Relaxed structures from a DFT study of Mo on C's site in C (Fd-3m); neutral

They can include metastable forms, forms that only their symmetry keeps from distorting, and reference structures, such as a clean host or a free molecule. Many lattices were held, and may come from another functional.

A supercell with the defect (63 C and 1 Mo atoms, net moment 2 μB), relaxed in r2SCAN:
64
Lattice="0 0 7.1222 0 -7.1222 0 7.1222 0 0" pbc="T T T"
Mo 0.445 -6.677 0.445
C 4.006 -6.677 0.445
C 2.267 -4.855 0.424
C 0.445 -3.116 0.445
C 4.006 -3.116 0.445
C 5.745 -1.377 0.424
C 5.745 -4.855 0.466
C 2.267 -1.377 0.466
C 3.121 -5.789 1.333
C 1.333 -4 1.333
C 4.87 -3.98 1.332
C 3.142 -2.252 1.332
C 6.679 -2.232 1.333
C 4.89 -0.443 1.333
C 6.497 -5.608 1.515
C 1.514 -0.625 1.515
C 3.998 -4.894 2.229
C 2.228 -3.124 2.229
C 5.783 -3.109 2.229
C 4.013 -1.338 2.229
C 2.267 -6.698 2.267
C 5.745 -6.657 2.267
C 0.424 -4.855 2.267
C 0.465 -1.377 2.267
C 1.333 -5.789 3.122
C 4.87 -5.79 3.142
C 3.113 -4.009 3.114
C 6.68 -3.98 3.142
C 1.332 -2.252 3.142
C 4.898 -2.223 3.114
C 3.142 -0.442 3.142
C 6.679 -0.443 3.122
C 0.445 -6.677 4.006
C 4.006 -6.677 4.006
C 2.228 -4.894 3.999
C 5.783 -4.894 4.014
C 0.445 -3.116 4.006
C 4.006 -3.116 4.006
C 2.228 -1.338 4.014
C 5.783 -1.338 3.999
C 3.142 -5.79 4.87
C 6.679 -5.789 4.891
C 1.332 -3.98 4.87
C 4.898 -4.009 4.899
C 6.68 -2.252 4.87
C 3.113 -2.223 4.899
C 1.333 -0.443 4.891
C 4.87 -0.442 4.87
C 2.267 -6.657 5.745
C 5.745 -6.698 5.745
C 0.465 -4.855 5.745
C 0.424 -1.377 5.745
C 4.013 -4.894 5.784
C 2.228 -3.109 5.784
C 5.783 -3.124 5.784
C 3.998 -1.338 5.784
C 1.514 -5.607 6.498
C 6.497 -0.625 6.497
C 4.89 -5.789 6.679
C 3.142 -3.98 6.68
C 6.679 -4 6.679
C 4.87 -2.252 6.68
C 1.333 -2.232 6.679
C 3.121 -0.443 6.679

A supercell with the defect (215 C and 1 Mo atoms, net moment 2 μB), relaxed in r2SCAN:
216
Lattice="0 0 10.6834 0 -10.6834 0 10.6834 0 0" pbc="T T T"
Mo 0.448 -10.241 0.442
C 4.014 -10.238 0.445
C 7.56 -10.238 0.445
C 5.787 -8.455 0.445
C 2.275 -8.409 0.424
C 0.445 -6.669 0.445
C 4.026 -6.658 0.442
C 7.548 -6.658 0.448
C 2.229 -4.897 0.445
C 5.787 -4.897 0.445
C 9.345 -4.897 0.445
C 0.445 -3.124 0.445
C 4.026 -3.136 0.448
C 7.548 -3.136 0.442
C 9.299 -1.384 0.424
C 5.787 -1.339 0.445
C 9.299 -8.409 0.468
C 2.275 -1.385 0.467
C 3.129 -9.349 1.334
C 6.672 -9.345 1.338
C 1.334 -7.554 1.334
C 4.9 -7.562 1.336
C 8.418 -7.528 1.338
C 3.121 -5.783 1.336
C 6.668 -5.778 1.336
C 10.235 -5.781 1.338
C 1.338 -4.011 1.338
C 4.905 -4.015 1.336
C 8.453 -4.01 1.336
C 3.155 -2.265 1.337
C 6.673 -2.231 1.336
C 10.24 -2.239 1.334
C 4.902 -0.448 1.338
C 8.444 -0.443 1.334
C 10.056 -9.166 1.518
C 1.52 -0.63 1.521
C 5.787 -10.238 2.229
C 4.01 -8.457 2.227
C 7.55 -8.449 2.235
C 2.227 -6.673 2.227
C 5.785 -6.673 2.228
C 9.339 -6.66 2.235
C 0.445 -4.897 2.229
C 4.01 -4.899 2.228
C 7.564 -4.894 2.228
C 2.235 -3.133 2.235
C 5.789 -3.12 2.228
C 9.347 -3.12 2.227
C 4.024 -1.345 2.235
C 7.564 -1.337 2.227
C 2.275 -10.26 2.275
C 9.299 -10.216 2.275
C 0.423 -8.409 2.275
C 0.466 -1.384 2.275
C 1.334 -9.349 3.129
C 4.9 -9.347 3.121
C 3.115 -7.568 3.116
C 6.67 -7.562 3.121
C 1.336 -5.783 3.121
C 4.896 -5.787 3.118
C 8.452 -5.779 3.121
C 3.121 -4.014 3.121
C 6.677 -4.006 3.118
C 10.238 -4.01 3.121
C 4.904 -2.231 3.121
C 8.458 -2.225 3.116
C 6.673 -0.446 3.121
C 10.239 -0.443 3.129
C 8.418 -9.346 3.155
C 10.236 -7.528 3.155
C 1.337 -2.265 3.156
C 3.155 -0.447 3.156
C 0.445 -10.238 4.014
C 4.026 -10.241 4.026
C 7.548 -10.235 4.026
C 2.227 -8.457 4.01
C 5.785 -8.455 4.01
C 9.339 -8.449 4.023
C 0.442 -6.658 4.026
C 4.006 -6.677 4.006
C 7.564 -6.674 4.009
C 2.229 -4.899 4.01
C 5.787 -4.897 4.008
C 9.345 -4.894 4.01
C 0.448 -3.136 4.026
C 4.009 -3.119 4.009
C 7.567 -3.116 4.006
C 2.235 -1.344 4.024
C 5.789 -1.338 4.01
C 9.347 -1.337 4.01
C 3.121 -9.347 4.901
C 6.668 -9.347 4.905
C 10.235 -9.345 4.902
C 1.336 -7.562 4.901
C 4.896 -7.566 4.896
C 8.452 -7.562 4.904
C 3.118 -5.787 4.896
C 6.676 -5.785 4.898
C 10.238 -5.778 4.905
C 1.336 -4.015 4.905
C 4.898 -4.007 4.898
C 8.456 -4.006 4.896
C 3.121 -2.231 4.904
C 6.677 -2.227 4.896
C 10.237 -2.231 4.901
C 1.338 -0.448 4.902
C 4.905 -0.446 4.905
C 8.452 -0.446 4.901
C 2.229 -10.238 5.787
C 5.787 -10.238 5.787
C 9.345 -10.238 5.787
C 0.445 -8.455 5.787
C 4.01 -8.455 5.784
C 7.564 -8.455 5.789
C 2.229 -6.673 5.784
C 5.787 -6.676 5.787
C 9.345 -6.673 5.789
C 0.445 -4.897 5.787
C 4.008 -4.897 5.787
C 7.566 -4.897 5.787
C 2.229 -3.12 5.789
C 5.787 -3.117 5.787
C 9.345 -3.12 5.784
C 0.445 -1.339 5.787
C 4.01 -1.338 5.789
C 7.564 -1.338 5.784
C 1.338 -9.345 6.672
C 4.905 -9.347 6.668
C 8.452 -9.347 6.673
C 3.121 -7.562 6.67
C 6.677 -7.566 6.678
C 10.238 -7.562 6.673
C 1.336 -5.778 6.668
C 4.898 -5.785 6.676
C 8.456 -5.787 6.678
C 3.118 -4.006 6.678
C 6.676 -4.007 6.676
C 10.238 -4.015 6.668
C 1.336 -2.231 6.673
C 4.896 -2.227 6.678
C 8.452 -2.231 6.67
C 3.121 -0.446 6.673
C 6.668 -0.446 6.668
C 10.235 -0.448 6.672
C 4.026 -10.236 7.548
C 7.548 -10.241 7.548
C 2.235 -8.449 7.55
C 0.448 -6.658 7.548
C 0.442 -3.136 7.548
C 9.339 -1.345 7.55
C 0.445 -10.238 7.559
C 5.789 -8.455 7.563
C 9.347 -8.457 7.564
C 4.009 -6.674 7.564
C 7.567 -6.677 7.567
C 2.229 -4.894 7.564
C 5.787 -4.897 7.566
C 9.345 -4.899 7.563
C 4.006 -3.116 7.567
C 7.564 -3.119 7.564
C 2.227 -1.337 7.564
C 5.785 -1.338 7.563
C 3.155 -9.346 8.418
C 10.24 -9.349 8.445
C 1.337 -7.528 8.418
C 10.236 -2.265 8.418
C 1.334 -0.443 8.444
C 8.418 -0.447 8.418
C 6.673 -9.347 8.453
C 4.904 -7.562 8.452
C 8.458 -7.568 8.458
C 3.121 -5.779 8.453
C 6.677 -5.787 8.456
C 10.237 -5.783 8.453
C 1.336 -4.01 8.453
C 4.896 -4.006 8.456
C 8.452 -4.014 8.452
C 3.115 -2.225 8.458
C 6.669 -2.231 8.453
C 4.9 -0.446 8.453
C 9.299 -10.26 9.299
C 2.275 -10.216 9.298
C 5.787 -10.238 9.345
C 7.564 -8.457 9.347
C 0.466 -8.408 9.299
C 4.024 -8.449 9.339
C 2.235 -6.66 9.339
C 5.789 -6.673 9.345
C 9.347 -6.673 9.347
C 0.445 -4.897 9.345
C 4.01 -4.894 9.345
C 7.564 -4.899 9.345
C 2.227 -3.12 9.347
C 5.785 -3.12 9.345
C 9.339 -3.134 9.339
C 0.423 -1.385 9.298
C 4.01 -1.337 9.347
C 7.55 -1.344 9.339
C 1.52 -9.162 10.054
C 10.052 -0.63 10.054
C 4.902 -9.345 10.235
C 8.444 -9.349 10.24
C 6.673 -7.562 10.238
C 10.239 -7.554 10.24
C 3.155 -7.528 10.236
C 1.338 -5.782 10.236
C 4.905 -5.778 10.238
C 8.452 -5.783 10.238
C 3.121 -4.01 10.238
C 6.668 -4.015 10.238
C 10.235 -4.011 10.235
C 8.418 -2.265 10.236
C 1.334 -2.239 10.24
C 4.9 -2.231 10.238
C 3.129 -0.443 10.24
C 6.672 -0.448 10.236

A supercell with the defect (63 C and 1 Mo atoms, net moment 2 μB), relaxed in HSE06 with r2SCAN's correction to the forces for the k-mesh:
64
Lattice="0 0 7.0868 0 -7.0868 0 7.0868 0 0" pbc="T T T"
Mo 0.445 -6.646 0.441
C 3.987 -6.645 0.442
C 2.257 -4.831 0.424
C 0.444 -3.101 0.442
C 3.987 -3.101 0.443
C 5.717 -1.372 0.424
C 5.717 -4.831 0.461
C 2.257 -1.371 0.461
C 3.105 -5.759 1.328
C 1.326 -3.98 1.328
C 4.845 -3.959 1.327
C 3.126 -2.24 1.327
C 6.645 -2.219 1.328
C 4.866 -0.44 1.328
C 6.465 -5.579 1.508
C 1.508 -0.622 1.51
C 3.981 -4.87 2.217
C 2.218 -3.108 2.217
C 5.756 -3.095 2.217
C 3.994 -1.332 2.217
C 2.257 -6.663 2.256
C 5.717 -6.626 2.255
C 0.425 -4.831 2.255
C 0.462 -1.372 2.256
C 1.326 -5.759 3.107
C 4.845 -5.76 3.127
C 3.098 -3.987 3.099
C 6.646 -3.959 3.127
C 1.325 -2.24 3.128
C 4.873 -2.212 3.099
C 3.126 -0.44 3.128
C 6.645 -0.44 3.107
C 0.444 -6.645 3.986
C 3.987 -6.644 3.985
C 2.218 -4.87 3.979
C 5.756 -4.87 3.992
C 0.443 -3.101 3.985
C 3.987 -3.101 3.986
C 2.218 -1.332 3.992
C 5.756 -1.332 3.979
C 3.126 -5.76 4.847
C 1.325 -3.959 4.847
C 6.646 -2.24 4.847
C 4.845 -0.44 4.847
C 6.645 -5.759 4.867
C 4.873 -3.987 4.875
C 3.098 -2.212 4.875
C 1.326 -0.44 4.868
C 5.717 -6.663 5.715
C 2.257 -6.626 5.715
C 0.462 -4.831 5.715
C 0.425 -1.372 5.715
C 3.994 -4.87 5.754
C 2.218 -3.094 5.754
C 5.756 -3.108 5.754
C 3.98 -1.332 5.754
C 1.508 -5.577 6.465
C 6.463 -0.622 6.465
C 4.866 -5.759 6.646
C 3.126 -3.959 6.647
C 6.645 -3.98 6.646
C 1.326 -2.219 6.647
C 4.845 -2.24 6.647
C 3.105 -0.44 6.647

A supercell with the defect (63 C and 1 Mo atoms, net moment 2 μB), relaxed in PBEsol with r2SCAN's correction to the forces for the k-mesh:
64
Lattice="0 0 7.1099 0 -7.1099 0 7.1099 0 0" pbc="T T T"
Mo 0.446 -6.667 0.443
C 4 -6.666 0.444
C 2.264 -4.848 0.426
C 0.445 -3.111 0.444
C 4 -3.111 0.444
C 5.736 -1.375 0.426
C 5.737 -4.848 0.46
C 2.264 -1.375 0.461
C 3.115 -5.778 1.332
C 1.331 -3.993 1.332
C 4.861 -3.972 1.331
C 3.136 -2.247 1.332
C 6.666 -2.227 1.332
C 4.882 -0.442 1.332
C 6.485 -5.596 1.514
C 1.513 -0.624 1.515
C 3.993 -4.886 2.224
C 2.226 -3.118 2.224
C 5.775 -3.105 2.224
C 4.007 -1.337 2.224
C 2.264 -6.683 2.262
C 5.737 -6.649 2.262
C 0.428 -4.848 2.262
C 0.462 -1.375 2.262
C 1.331 -5.778 3.117
C 4.861 -5.778 3.138
C 3.108 -4 3.11
C 6.667 -3.972 3.138
C 1.33 -2.247 3.138
C 4.889 -2.219 3.11
C 3.136 -0.441 3.138
C 6.666 -0.442 3.117
C 0.445 -6.666 3.999
C 4 -6.666 3.999
C 2.226 -4.886 3.992
C 5.775 -4.886 4.005
C 0.445 -3.111 3.999
C 4 -3.111 3.998
C 2.226 -1.337 4.005
C 5.775 -1.337 3.992
C 3.136 -5.778 4.863
C 6.666 -5.778 4.883
C 1.33 -3.972 4.863
C 4.889 -4 4.891
C 3.108 -2.219 4.891
C 6.667 -2.247 4.863
C 1.33 -0.442 4.883
C 4.861 -0.441 4.863
C 5.736 -6.683 5.735
C 2.264 -6.649 5.735
C 0.462 -4.847 5.735
C 0.428 -1.375 5.735
C 4.007 -4.886 5.773
C 2.226 -3.105 5.773
C 5.775 -3.118 5.773
C 3.993 -1.337 5.773
C 1.513 -5.595 6.486
C 6.483 -0.624 6.485
C 4.882 -5.778 6.668
C 3.136 -3.972 6.669
C 6.666 -3.993 6.668
C 1.33 -2.227 6.668
C 4.861 -2.247 6.669
C 3.115 -0.442 6.668
